Relaxed structures from a DFT study of Fe on In's site in ZnInGaO4 (R3m); ordered model

They can include metastable forms, forms that only their symmetry keeps from distorting, and reference structures, such as a clean host or a free molecule. Many lattices were held, and may come from another functional.

A supercell with the defect (1 Fe, 9 Ga, 8 In, 36 O and 9 Zn atoms, charge +2, net moment 3 μB), relaxed in r2SCAN:
63
Lattice="-4.9757 -8.6182 0 -9.9514 0 0 3.3171 -3.8303 -8.603" pbc="T T T"
Zn -6.625 -9.568 -8.599
Zn -1.696 -6.721 -8.58
O -1.681 -10.491 -8.109
O -0.005 -7.662 -8.052
O -4.951 -4.827 -8.109
O -1.663 -4.787 -8.052
O 1.634 -4.8 -8.077
O -8.298 -10.534 -8.04
O -4.952 -10.518 -8.029
O -3.341 -7.671 -7.983
O -6.61 -7.644 -8.029
O -6.627 -3.826 -6.258
Ga -11.613 -10.562 -6.134
Ga -8.306 -10.541 -6.061
Ga -9.959 -7.657 -6.077
O -1.659 -6.703 -6.1
Ga -8.266 -4.772 -6.121
Ga -5.003 -4.776 -6.135
Ga -1.66 -4.795 -6.077
Ga -4.962 -10.538 -6.05
O -9.987 -9.595 -6.024
O -6.636 -9.577 -6.039
O -3.282 -9.598 -5.984
Ga -3.314 -7.658 -6.036
Ga -6.631 -7.646 -6.049
O -8.293 -6.676 -6.022
O -4.978 -6.661 -5.981
O -3.352 -3.852 -6.025
O 0.023 -3.845 -6.021
O -9.957 -7.658 -4.119
O -3.311 -7.657 -4.1
O -6.639 -7.636 -4.066
O -1.66 -4.793 -4.119
O -8.067 -4.656 -4.074
O -5.216 -4.638 -4.058
O -6.627 -2.197 -4.06
O -3.341 -1.929 -4.074
O 0.019 -1.93 -4.067
In -13.255 -9.591 -3.069
In -9.964 -9.588 -3.073
In -11.605 -6.7 -3.052
In -8.295 -6.681 -3.077
In -4.983 -6.683 -3.07
In -9.934 -3.842 -3.079
In -3.334 -3.834 -3.071
In -6.635 -9.575 -2.998
Fe -6.627 -3.826 -3.027
O -11.605 -8.659 -2.028
O -8.314 -8.602 -1.989
O -4.958 -8.607 -1.991
O -9.914 -5.723 -2.002
O -3.35 -5.72 -2.028
O -6.643 -5.461 -2.041
O -8.053 -3.022 -2.043
O -5.212 -3.009 -2.021
O -1.655 -2.898 -1.989
Zn -11.604 -8.618 -0.039
Zn -8.299 -8.607 -0.018
Zn -4.979 -8.618 -0.019
Zn -6.645 -5.7 -0.032
Zn -3.317 -5.736 -0.039
Zn -8.261 -2.901 -0.035
Zn -1.654 -2.88 -0.017

A supercell with the defect (1 Fe, 25 Ga, 24 In, 100 O and 25 Zn atoms, charge +2, net moment 3 μB), relaxed in r2SCAN:
175
Lattice="-8.2929 -4.7879 8.603 0 9.5758 8.603 -8.2929 4.7879 -8.603" pbc="T T T"
O -8.292 4.788 -6.221
Ga -9.919 3.849 -6.124
Ga -6.666 3.849 -6.125
Ga -8.293 6.666 -6.125
O -9.713 3.968 -4.052
O -6.872 3.968 -4.052
O -8.293 6.427 -4.051
In -13.27 1.914 -3.077
In -9.945 1.941 -3.067
In -6.64 1.941 -3.067
In -3.315 1.914 -3.077
In -11.585 4.781 -3.066
In -5 4.78 -3.067
In -9.932 7.643 -3.066
In -6.653 7.643 -3.067
In -8.293 10.535 -3.077
Fe -8.292 4.788 -3.005
O -11.568 2.897 -2.012
O -5.017 2.897 -2.012
O -8.293 3.161 -2.023
O -9.703 5.602 -2.022
O -6.882 5.602 -2.022
O -8.293 8.57 -2.012
Zn -9.956 0.005 0.001
Zn -6.629 0.005 0.001
Zn -11.619 2.868 -0.012
Zn -8.293 2.909 0.015
Zn -4.967 2.868 -0.012
Zn -13.267 5.739 0.001
Zn -9.921 5.728 0.015
Zn -6.665 5.728 0.015
Zn -3.318 5.739 0.001
Zn -11.603 8.62 0.001
Zn -8.293 8.628 -0.012
Zn -4.982 8.62 0.001
O -9.942 1.939 0.538
O -6.644 1.939 0.538
O -11.585 4.785 0.538
O -5.001 4.785 0.538
O -9.935 7.641 0.538
O -6.65 7.641 0.538
O -13.282 1.908 0.571
O -3.303 1.908 0.571
O -8.293 4.788 0.601
O -8.293 10.549 0.571
Ga -11.622 -0.957 2.524
Ga -8.292 -0.95 2.524
Ga -4.963 -0.957 2.524
O -9.964 0.008 2.503
O -6.621 0.008 2.503
Ga -13.292 1.902 2.54
Ga -9.957 1.918 2.537
Ga -6.628 1.918 2.537
Ga -3.294 1.902 2.54
O -11.634 2.859 2.519
O -8.293 2.867 2.521
O -4.951 2.859 2.519
Ga -14.932 4.777 2.524
Ga -11.611 4.782 2.537
Ga -4.975 4.782 2.537
Ga -1.653 4.777 2.525
O -13.268 5.731 2.503
O -9.956 5.749 2.521
O -6.629 5.749 2.521
O -3.318 5.731 2.503
Ga -13.262 7.657 2.524
Ga -9.946 7.665 2.537
Ga -6.639 7.665 2.537
Ga -3.323 7.657 2.524
O -11.596 8.625 2.503
O -8.293 8.647 2.519
O -4.989 8.625 2.503
Ga -11.603 10.544 2.524
Ga -4.982 10.544 2.524
Ga -8.293 10.56 2.54
O -13.316 -0.018 2.593
O -3.27 -0.018 2.593
O -14.967 2.841 2.594
O -1.618 2.841 2.594
Ga -8.293 4.788 2.571
O -9.943 11.541 2.593
O -6.642 11.542 2.593
O -11.634 -0.952 4.479
O -4.951 -0.952 4.479
O -8.292 -0.945 4.474
O -13.305 1.894 4.523
O -9.964 1.918 4.494
O -6.621 1.918 4.494
O -3.281 1.894 4.523
O -14.935 4.764 4.479
O -11.614 4.775 4.494
O -8.293 4.788 4.505
O -4.971 4.775 4.494
O -1.651 4.764 4.479
O -13.258 7.655 4.474
O -9.942 7.671 4.494
O -6.643 7.671 4.494
O -3.327 7.655 4.474
O -11.593 10.552 4.479
O -8.292 10.576 4.523
O -4.992 10.552 4.478
In -8.293 -2.871 5.526
In -14.925 8.617 5.526
In -1.66 8.617 5.526
In -9.958 0.004 5.553
In -6.627 0.004 5.553
In -11.612 2.871 5.586
In -8.293 2.869 5.576
In -4.973 2.872 5.586
In -13.269 5.738 5.553
In -9.954 5.747 5.576
In -6.631 5.747 5.576
In -3.316 5.738 5.553
In -11.603 8.623 5.554
In -8.293 8.621 5.586
In -4.982 8.623 5.553
O -9.963 -1.917 6.593
O -6.622 -1.917 6.593
O -11.655 0.941 6.624
O -8.293 0.946 6.625
O -4.93 0.941 6.625
O -13.305 3.799 6.624
O -9.956 3.828 6.631
O -6.629 3.828 6.631
O -3.28 3.8 6.625
O -14.934 6.693 6.594
O -11.62 6.709 6.625
O -8.293 6.709 6.631
O -4.965 6.709 6.625
O -1.651 6.693 6.594
O -13.264 9.587 6.594
O -9.942 9.623 6.624
O -6.643 9.623 6.624
O -3.322 9.587 6.594
Zn -9.951 -1.921 8.553
Zn -6.634 -1.921 8.553
Zn -8.293 0.944 8.6
Zn -9.953 3.829 8.605
Zn -6.632 3.829 8.605
Zn -14.932 6.706 8.553
Zn -11.622 6.71 8.6
Zn -8.292 6.706 8.605
Zn -4.963 6.71 8.6
Zn -1.653 6.706 8.553
Zn -13.274 9.579 8.553
Zn -3.311 9.579 8.553
O -8.293 -2.859 9.124
O -14.915 8.612 9.124
O -1.67 8.612 9.125
O -9.958 -0.031 9.166
O -6.627 -0.031 9.166
O -11.621 2.866 9.157
O -8.293 2.86 9.153
O -4.964 2.866 9.157
O -13.298 5.755 9.166
O -9.962 5.752 9.153
O -6.623 5.752 9.153
O -3.287 5.755 9.166
O -11.633 8.64 9.166
O -8.292 8.631 9.157
O -4.952 8.64 9.166
O -8.293 0.949 11.109
Ga -8.293 2.872 11.117
O -9.956 3.828 11.103
O -6.629 3.828 11.103
Ga -9.952 5.746 11.117
Ga -6.633 5.746 11.117
O -11.617 6.708 11.109
O -8.293 6.709 11.103
O -4.968 6.708 11.109
O -8.293 2.87 13.066
O -9.953 5.747 13.066
O -6.632 5.747 13.066
O -8.293 4.788 15.193
Zn -8.293 4.788 17.155

A supercell with the defect (1 Fe, 9 Ga, 8 In, 36 O and 9 Zn atoms, charge +2, net moment 3 μB), relaxed in HSE06:
63
Lattice="-4.9688 -8.6062 0 -9.9376 0 0 3.3125 -3.825 -8.6122" pbc="T T T"
Zn -1.691 -6.712 -8.582
O -1.674 -10.483 -8.121
O -0.001 -7.654 -8.052
O -4.947 -4.813 -8.122
O -1.661 -4.779 -8.052
O 1.638 -4.79 -8.088
O -8.286 -10.52 -8.042
O -4.947 -10.505 -8.031
O -3.334 -7.661 -7.981
O -6.603 -7.636 -8.031
Ga -11.594 -10.548 -6.161
Ga -4.994 -4.768 -6.163
O -6.616 -3.821 -6.242
Ga -8.294 -10.527 -6.068
Ga -4.954 -10.525 -6.056
Ga -9.943 -7.647 -6.082
Ga -6.622 -7.634 -6.056
O -1.654 -6.693 -6.097
Ga -8.254 -4.766 -6.142
Ga -1.656 -4.788 -6.083
O -9.975 -9.584 -6.026
O -6.626 -9.564 -6.039
O -3.271 -9.59 -5.993
Ga -3.307 -7.647 -6.041
O -8.281 -6.661 -6.028
O -4.972 -6.645 -5.99
O -3.35 -3.848 -6.027
O 0.029 -3.842 -6.027
O -9.938 -7.647 -4.126
O -6.628 -7.622 -4.073
O -3.308 -7.648 -4.11
O -1.655 -4.783 -4.126
O -8.058 -4.652 -4.069
O -5.202 -4.634 -4.054
O -6.616 -2.189 -4.055
O -3.337 -1.927 -4.079
O 0.022 -1.929 -4.073
In -13.238 -9.575 -3.08
In -9.944 -9.57 -3.083
In -11.587 -6.69 -3.07
In -8.283 -6.677 -3.084
In -4.973 -6.678 -3.08
In -9.924 -3.835 -3.085
In -3.322 -3.827 -3.082
In -6.625 -9.562 -3.023
Fe -6.618 -3.821 -3.044
O -11.587 -8.643 -2.051
O -3.341 -5.714 -2.051
O -6.631 -5.469 -2.056
O -8.054 -3.009 -2.057
O -8.297 -8.592 -2.006
O -4.952 -8.597 -2.015
O -9.901 -5.716 -2.023
O -5.191 -2.998 -2.036
O -1.652 -2.89 -2.005
Zn -11.584 -8.604 -0.054
Zn -3.307 -5.728 -0.054
Zn -8.287 -8.596 -0.027
Zn -4.972 -8.607 -0.04
Zn -9.929 -5.731 -0.006
Zn -6.637 -5.693 -0.029
Zn -8.25 -2.9 -0.032
Zn -1.651 -2.877 -0.026

A supercell with the defect (1 Fe, 9 Ga, 8 In, 36 O and 9 Zn atoms, charge +2, net moment 3 μB), relaxed in PBEsol:
63
Lattice="-4.9748 -8.6167 0 -9.9497 0 0 3.3166 -3.8296 -8.5971" pbc="T T T"
Zn -1.696 -6.722 -8.586
O -1.681 -10.487 -8.106
O -0.003 -7.66 -8.055
O -4.949 -4.827 -8.106
O -1.661 -4.787 -8.055
O 1.635 -4.799 -8.073
O -8.295 -10.532 -8.045
O -4.949 -10.517 -8.033
O -3.341 -7.671 -7.985
O -6.607 -7.642 -8.033
O -6.623 -3.825 -6.268
Ga -11.609 -10.56 -6.122
Ga -8.304 -10.539 -6.064
Ga -4.958 -10.537 -6.055
Ga -9.956 -7.656 -6.079
Ga -6.628 -7.643 -6.054
O -1.658 -6.703 -6.104
Ga -8.263 -4.772 -6.11
Ga -4.999 -4.776 -6.124
Ga -1.658 -4.795 -6.079
O -9.982 -9.593 -6.024
O -6.634 -9.575 -6.043
O -3.281 -9.597 -5.981
Ga -3.312 -7.657 -6.035
O -8.29 -6.677 -6.018
O -4.976 -6.661 -5.976
O -3.348 -3.85 -6.025
O 0.023 -3.843 -6.018
O -9.955 -7.658 -4.12
O -3.309 -7.656 -4.098
O -6.635 -7.636 -4.065
O -1.66 -4.793 -4.119
O -8.058 -4.652 -4.072
O -5.22 -4.633 -4.056
O -6.624 -2.205 -4.058
O -3.337 -1.927 -4.073
O 0.019 -1.927 -4.066
In -13.248 -9.594 -3.073
In -9.963 -9.59 -3.075
In -11.602 -6.699 -3.056
In -8.291 -6.676 -3.084
In -4.982 -6.677 -3.074
In -9.927 -3.842 -3.086
In -3.336 -3.833 -3.074
In -6.632 -9.573 -2.992
Fe -6.624 -3.825 -3.018
O -11.602 -8.658 -2.028
O -8.313 -8.598 -1.994
O -4.952 -8.604 -1.991
O -9.911 -5.722 -2.005
O -3.349 -5.72 -2.028
O -6.641 -5.448 -2.044
O -8.042 -3.027 -2.047
O -5.214 -3.012 -2.025
O -1.652 -2.9 -1.993
Zn -11.602 -8.619 -0.04
Zn -8.295 -8.607 -0.024
Zn -4.976 -8.616 -0.019
Zn -9.938 -5.736 -0.002
Zn -6.641 -5.699 -0.042
Zn -3.318 -5.736 -0.04
Zn -8.258 -2.9 -0.046
Zn -1.653 -2.878 -0.024
